Relaxed structures: Cu5Sn

In Cu5Sn, a fraction x of the Sn atoms was replaced by In. Every composition used one cell of 12 atoms with 2 of these sites, and the atoms and the lattice relaxed.

Cu5Sn (P2/m), relaxed in r2SCAN (our DFT code) (doubtful: the k-mesh, or the interpolation on it, may be too coarse):
{"group": "P2/m", "cell": {"a": 3.903, "b": 3.894, "c": 5.543, "beta": 110.56}, "sites": [["Cu", "1a", 0, 0, 0], ["Cu", "2m", 0.3242, 0, 0.6486], ["Cu", "2n", 0.1734, 0.5, 0.3464], ["Sn", "1e", 0.5, 0.5, 0]]}

Cu5Sn (started in P2/m), relaxed in PBEsol (our DFT code) (doubtful: it relaxed to a cell whose proportions differ from the given one's by over 8%):
{"group": "Cmmm", "cell": {"a": 3.826, "b": 10.641, "c": 3.823}, "sites": [["Cu", "2a", 0, 0, 0], ["Cu", "4i", 0, 0.3246, 0], ["Cu", "4j", 0, 0.1726, 0.5], ["Sn", "2c", 0, 0.5, 0.5]]}

Cu5Sn (P2/m), relaxed in BEEF-vdW (VASP) (doubtful: the k-mesh, or the interpolation on it, may be too coarse):
{"group": "P2/m", "cell": {"a": 3.939, "b": 3.941, "c": 5.783, "beta": 109.91}, "sites": [["Cu", "1a", 0, 0, 0], ["Cu", "2m", 0.3247, 0, 0.6492], ["Cu", "2n", 0.1728, 0.5, 0.3457], ["Sn", "1e", 0.5, 0.5, 0]]}

Cu5Sn (P2/m), relaxed in HSE12s+SOC (our DFT code) (doubtful: the k-mesh, or the interpolation on it, may be too coarse):
{"group": "P2/m", "cell": {"a": 3.981, "b": 3.992, "c": 5.555, "beta": 110.99}, "sites": [["Cu", "1a", 0, 0, 0], ["Cu", "2m", 0.3261, 0, 0.6528], ["Cu", "2n", 0.173, 0.5, 0.3464], ["Sn", "1e", 0.5, 0.5, 0]]}

Cu5Sn (P2/m), relaxed in LDA (CP2K) (doubtful: the k-mesh, or the interpolation on it, may be too coarse):
{"group": "P2/m", "cell": {"a": 3.804, "b": 3.794, "c": 5.61, "beta": 109.79}, "sites": [["Cu", "1a", 0, 0, 0], ["Cu", "2m", 0.3242, 0, 0.6487], ["Cu", "2n", 0.1726, 0.5, 0.3451], ["Sn", "1e", 0.5, 0.5, 0]]}

Cu10InSn (C2/m), relaxed in BEEF-vdW (VASP) (doubtful: the k-mesh, or the interpolation on it, may be too coarse):
{"group": "C2/m", "cell": {"a": 7.915, "b": 7.868, "c": 5.753, "beta": 110.0}, "sites": [["Cu", "4e", 0.25, 0.25, 0], ["Cu", "4i", 0.1633, 0, 0.6511], ["Cu", "4i", 0.1633, 0.5, 0.6554], ["Cu", "8j", 0.088, 0.2506, 0.3511], ["In", "2a", 0, 0, 0], ["Sn", "2b", 0, 0.5, 0]]}

Cu10InSn (C2/m), relaxed in HSE12s+SOC (our DFT code) (doubtful: the k-mesh, or the interpolation on it, may be too coarse):
{"group": "C2/m", "cell": {"a": 7.911, "b": 7.825, "c": 5.675, "beta": 110.33}, "sites": [["Cu", "4e", 0.25, 0.25, 0], ["Cu", "4i", 0.1635, 0.5, 0.6569], ["Cu", "4i", 0.1635, 0, 0.6513], ["Cu", "8j", 0.0871, 0.251, 0.3483], ["In", "2a", 0, 0, 0], ["Sn", "2b", 0, 0.5, 0]]}

Cu10InSn (C2/m), relaxed in LDA (CP2K) (doubtful: the k-mesh, or the interpolation on it, may be too coarse):
{"group": "C2/m", "cell": {"a": 7.63, "b": 7.592, "c": 5.575, "beta": 109.89}, "sites": [["Cu", "4e", 0.25, 0.25, 0], ["Cu", "4i", 0.1632, 0, 0.652], ["Cu", "4i", 0.1636, 0.5, 0.6555], ["Cu", "8j", 0.0879, 0.2502, 0.351], ["In", "2a", 0, 0, 0], ["Sn", "2b", 0, 0.5, 0]]}

Cu5In (P2/m), relaxed in r2SCAN (our DFT code) (doubtful: two programs disagree under PBEsol):
{"group": "P2/m", "cell": {"a": 3.837, "b": 3.828, "c": 5.659, "beta": 109.78}, "sites": [["Cu", "1a", 0, 0, 0], ["Cu", "2m", 0.3248, 0, 0.6496], ["Cu", "2n", 0.1739, 0.5, 0.348], ["In", "1e", 0.5, 0.5, 0]]}

Cu5In (P2/m), relaxed in PBEsol (our DFT code) (doubtful: it relaxed to a cell whose proportions differ from the given one's by over 8%):
{"group": "P2/m", "cell": {"a": 3.81, "b": 3.803, "c": 5.653, "beta": 109.67}, "sites": [["Cu", "1a", 0, 0, 0], ["Cu", "2m", 0.325, 0, 0.6501], ["Cu", "2n", 0.1737, 0.5, 0.3475], ["In", "1e", 0.5, 0.5, 0]]}

Cu5In (P2/m), relaxed in HSE06 (our DFT code) (doubtful: the k-mesh, or the interpolation on it, may be too coarse):
{"group": "P2/m", "cell": {"a": 3.906, "b": 3.888, "c": 5.697, "beta": 110.0}, "sites": [["Cu", "1a", 0, 0, 0], ["Cu", "2m", 0.3255, 0, 0.6512], ["Cu", "2n", 0.1734, 0.5, 0.347], ["In", "1e", 0.5, 0.5, 0]]}
